Relaxed structures: Mg2ZrTi

In Mg2ZrTi, every Mg atom was replaced by Al, Zn or In. Each began in the structure of Mg2ZrTi, and the atoms and the lattice relaxed within its symmetry.

Mg2ZrTi (P4mm), relaxed in rev-vdW-DF2 (VASP):
{"group": "P4mm", "cell": {"a": 2.977, "c": 9.469}, "sites": [["Mg", "1a", 0, 0, 0.0002], ["Mg", "1b", 0.5, 0.5, 0.26], ["Ti", "1b", 0.5, 0.5, 0.7508], ["Zr", "1a", 0, 0, 0.5295]]}

Mg2ZrTi (P4mm), relaxed in OFR2 (VASP):
{"group": "P4mm", "cell": {"a": 2.969, "c": 9.443}, "sites": [["Mg", "1a", 0, 0, 0.001], ["Mg", "1b", 0.5, 0.5, 0.2593], ["Ti", "1b", 0.5, 0.5, 0.751], ["Zr", "1a", 0, 0, 0.5293]]}

Mg2ZrTi (P4mm), relaxed in r2SCAN+rVV10 (VASP):
{"group": "P4mm", "cell": {"a": 2.978, "c": 9.526}, "sites": [["Mg", "1a", 0, 0, 0.0011], ["Mg", "1b", 0.5, 0.5, 0.2593], ["Ti", "1b", 0.5, 0.5, 0.7503], ["Zr", "1a", 0, 0, 0.5298]]}

Mg2ZrTi (P4mm), relaxed in HSE06 (our DFT code):
{"group": "P4mm", "cell": {"a": 2.995, "c": 9.536}, "sites": [["Mg", "1a", 0, 0, 0.0007], ["Mg", "1b", 0.5, 0.5, 0.2596], ["Ti", "1b", 0.5, 0.5, 0.7476], ["Zr", "1a", 0, 0, 0.5326]]}

Al2ZrTi (P4mm), unstable to distortion according to a learned potential, relaxed in PBEsol (our DFT code):
{"group": "P4mm", "cell": {"a": 3.046, "c": 7.573}, "sites": [["Al", "1a", 0, 0, 0.0113], ["Al", "1b", 0.5, 0.5, 0.2397], ["Ti", "1b", 0.5, 0.5, 0.7874], ["Zr", "1a", 0, 0, 0.5021]]}

Al2ZrTi (P4mm), unstable to distortion according to a learned potential, relaxed in rev-vdW-DF2 (VASP):
{"group": "P4mm", "cell": {"a": 3.061, "c": 7.618}, "sites": [["Al", "1a", 0, 0, 0.0111], ["Al", "1b", 0.5, 0.5, 0.2395], ["Ti", "1b", 0.5, 0.5, 0.7875], ["Zr", "1a", 0, 0, 0.5024]]}

Al2ZrTi (P4mm), unstable to distortion according to a learned potential, relaxed in r2SCAN+rVV10 (VASP):
{"group": "P4mm", "cell": {"a": 3.08, "c": 7.483}, "sites": [["Al", "1a", 0, 0, 0.0146], ["Al", "1b", 0.5, 0.5, 0.2351], ["Ti", "1b", 0.5, 0.5, 0.7903], ["Zr", "1a", 0, 0, 0.5004]]}

Al2ZrTi (P4mm), unstable to distortion according to a learned potential, relaxed in HSE06 (our DFT code):
{"group": "P4mm", "cell": {"a": 3.091, "c": 7.477}, "sites": [["Al", "1a", 0, 0, 0.0125], ["Al", "1b", 0.5, 0.5, 0.2365], ["Ti", "1b", 0.5, 0.5, 0.7898], ["Zr", "1a", 0, 0, 0.5017]]}

Zn2ZrTi (P4mm), relaxed in PBEsol (our DFT code):
{"group": "P4mm", "cell": {"a": 2.933, "c": 7.699}, "sites": [["Ti", "1b", 0.5, 0.5, 0.7851], ["Zn", "1a", 0, 0, 0.0248], ["Zn", "1b", 0.5, 0.5, 0.2295], ["Zr", "1a", 0, 0, 0.5011]]}

Zn2ZrTi (P4mm), relaxed in rev-vdW-DF2 (VASP):
{"group": "P4mm", "cell": {"a": 2.96, "c": 7.762}, "sites": [["Ti", "1b", 0.5, 0.5, 0.7841], ["Zn", "1a", 0, 0, 0.0226], ["Zn", "1b", 0.5, 0.5, 0.2313], ["Zr", "1a", 0, 0, 0.5024]]}

Zn2ZrTi (P4mm), relaxed in OFR2 (VASP):
{"group": "P4mm", "cell": {"a": 2.956, "c": 7.656}, "sites": [["Ti", "1b", 0.5, 0.5, 0.7863], ["Zn", "1a", 0, 0, 0.0249], ["Zn", "1b", 0.5, 0.5, 0.2281], ["Zr", "1a", 0, 0, 0.5012]]}

Zn2ZrTi (P4mm), relaxed in r2SCAN+rVV10 (VASP):
{"group": "P4mm", "cell": {"a": 2.968, "c": 7.662}, "sites": [["Ti", "1b", 0.5, 0.5, 0.7862], ["Zn", "1a", 0, 0, 0.0255], ["Zn", "1b", 0.5, 0.5, 0.2275], ["Zr", "1a", 0, 0, 0.5013]]}

Zn2ZrTi (P4mm), relaxed in HSE06 (our DFT code):
{"group": "P4mm", "cell": {"a": 3.046, "c": 7.494}, "sites": [["Ti", "1b", 0.5, 0.5, 0.7831], ["Zn", "1a", 0, 0, 0.023], ["Zn", "1b", 0.5, 0.5, 0.2247], ["Zr", "1a", 0, 0, 0.5097]]}

In2ZrTi (P4mm), unstable to distortion according to a learned potential, relaxed in PBEsol (our DFT code):
{"group": "P4mm", "cell": {"a": 3.057, "c": 9.01}, "sites": [["In", "1a", 0, 0, 0.9882], ["In", "1b", 0.5, 0.5, 0.2666], ["Ti", "1b", 0.5, 0.5, 0.7561], ["Zr", "1a", 0, 0, 0.5296]]}

In2ZrTi (P4mm), unstable to distortion according to a learned potential, relaxed in rev-vdW-DF2 (VASP):
{"group": "P4mm", "cell": {"a": 3.084, "c": 9.092}, "sites": [["In", "1a", 0, 0, 0.9868], ["In", "1b", 0.5, 0.5, 0.2674], ["Ti", "1b", 0.5, 0.5, 0.7549], ["Zr", "1a", 0, 0, 0.5314]]}

In2ZrTi (P4mm), unstable to distortion according to a learned potential, relaxed in r2SCAN+rVV10 (VASP):
{"group": "P4mm", "cell": {"a": 3.08, "c": 9.041}, "sites": [["In", "1a", 0, 0, 0.9885], ["In", "1b", 0.5, 0.5, 0.2657], ["Ti", "1b", 0.5, 0.5, 0.7569], ["Zr", "1a", 0, 0, 0.5293]]}

In2ZrTi (P4mm), unstable to distortion according to a learned potential, relaxed in HSE06 (our DFT code):
{"group": "P4mm", "cell": {"a": 3.087, "c": 9.136}, "sites": [["In", "1a", 0, 0, 0.9866], ["In", "1b", 0.5, 0.5, 0.267], ["Ti", "1b", 0.5, 0.5, 0.7527], ["Zr", "1a", 0, 0, 0.5342]]}

Zn2ZrTi (P4mm), held on the lattice of Mg2ZrTi, relaxed in r2SCAN (our DFT code):
{"group": "P4mm", "cell": {"a": 2.987, "c": 9.562}, "sites": [["Ti", "1b", 0.5, 0.5, 0.7592], ["Zn", "1a", 0, 0, 0.0018], ["Zn", "1b", 0.5, 0.5, 0.2584], ["Zr", "1a", 0, 0, 0.5211]]}

Zn2ZrTi (P4mm), held on the lattice of Mg2ZrTi, relaxed in PBEsol (our DFT code):
{"group": "P4mm", "cell": {"a": 2.962, "c": 9.466}, "sites": [["Ti", "1b", 0.5, 0.5, 0.7596], ["Zn", "1a", 0, 0, 0.9998], ["Zn", "1b", 0.5, 0.5, 0.2604], ["Zr", "1a", 0, 0, 0.5207]]}

Zn2ZrTi (P4mm), held on the lattice of Mg2ZrTi, relaxed in rev-vdW-DF2 (VASP):
{"group": "P4mm", "cell": {"a": 2.977, "c": 9.471}, "sites": [["Ti", "1b", 0.5, 0.5, 0.7593], ["Zn", "1a", 0, 0, 0.9981], ["Zn", "1b", 0.5, 0.5, 0.2616], ["Zr", "1a", 0, 0, 0.5214]]}

Zn2ZrTi (P4mm), held on the lattice of Mg2ZrTi, relaxed in r2SCAN+rVV10 (VASP):
{"group": "P4mm", "cell": {"a": 2.978, "c": 9.527}, "sites": [["Ti", "1b", 0.5, 0.5, 0.7598], ["Zn", "1a", 0, 0, 0.0041], ["Zn", "1b", 0.5, 0.5, 0.2564], ["Zr", "1a", 0, 0, 0.5202]]}

Zn2ZrTi (P4mm), held on the lattice of Mg2ZrTi, relaxed in HSE06 (our DFT code):
{"group": "P4mm", "cell": {"a": 2.995, "c": 9.533}, "sites": [["Ti", "1b", 0.5, 0.5, 0.754], ["Zn", "1a", 0, 0, 0.0064], ["Zn", "1b", 0.5, 0.5, 0.2547], ["Zr", "1a", 0, 0, 0.5254]]}
